Relaxed structures: PbO2

In PbO2, a fraction x of the Pb atoms was replaced by Sn. Every composition used one cell of 12 atoms with 4 of these sites, and the atoms and the lattice relaxed.

SnPb3O8 (Pm), relaxed in r2SCAN:
{"group": "Pm", "cell": {"a": 5.569, "b": 3.461, "c": 8.024, "beta": 90.73}, "sites": [["O", "1a", 0.1166, 0, 0.6369], ["O", "1a", 0.3631, 0, 0.1386], ["O", "1a", 0.608, 0, 0.6076], ["O", "1a", 0.9018, 0, 0.1127], ["O", "1b", 0.1086, 0.5, 0.9001], ["O", "1b", 0.391, 0.5, 0.3832], ["O", "1b", 0.6163, 0.5, 0.8672], ["O", "1b", 0.8917, 0.5, 0.3573], ["Pb", "1a", 0.6506, 0, 0.3308], ["Pb", "1a", 0.853, 0, 0.8396], ["Pb", "1b", 0.3516, 0.5, 0.662], ["Sn", "1b", 0.1479, 0.5, 0.1642]]}

Sn3PbO8 (Pm), relaxed in r2SCAN:
{"group": "Pm", "cell": {"a": 5.431, "b": 3.365, "c": 7.914, "beta": 90.15}, "sites": [["O", "1a", 0.136, 0, 0.6385], ["O", "1a", 0.3745, 0, 0.1456], ["O", "1a", 0.6087, 0, 0.5999], ["O", "1a", 0.8942, 0, 0.1176], ["O", "1b", 0.1129, 0.5, 0.8969], ["O", "1b", 0.3917, 0.5, 0.3899], ["O", "1b", 0.6034, 0.5, 0.858], ["O", "1b", 0.874, 0.5, 0.3589], ["Pb", "1a", 0.8539, 0, 0.837], ["Sn", "1a", 0.6469, 0, 0.335], ["Sn", "1b", 0.1457, 0.5, 0.1673], ["Sn", "1b", 0.358, 0.5, 0.6553]]}

SnO2 (Pnma), relaxed in r2SCAN:
{"group": "Pnma", "cell": {"a": 7.804, "b": 3.329, "c": 5.365}, "sites": [["O", "4c", 0.1077, 0.75, 0.8903], ["O", "4c", 0.1423, 0.75, 0.3757], ["Sn", "4c", 0.1629, 0.25, 0.1448]]}

SnO2 (Pnma), relaxed in r2SCAN+rVV10:
{"group": "Pnma", "cell": {"a": 7.751, "b": 3.323, "c": 5.351}, "sites": [["O", "4c", 0.1084, 0.75, 0.8916], ["O", "4c", 0.1401, 0.75, 0.3783], ["Sn", "4c", 0.1631, 0.25, 0.1473]]}
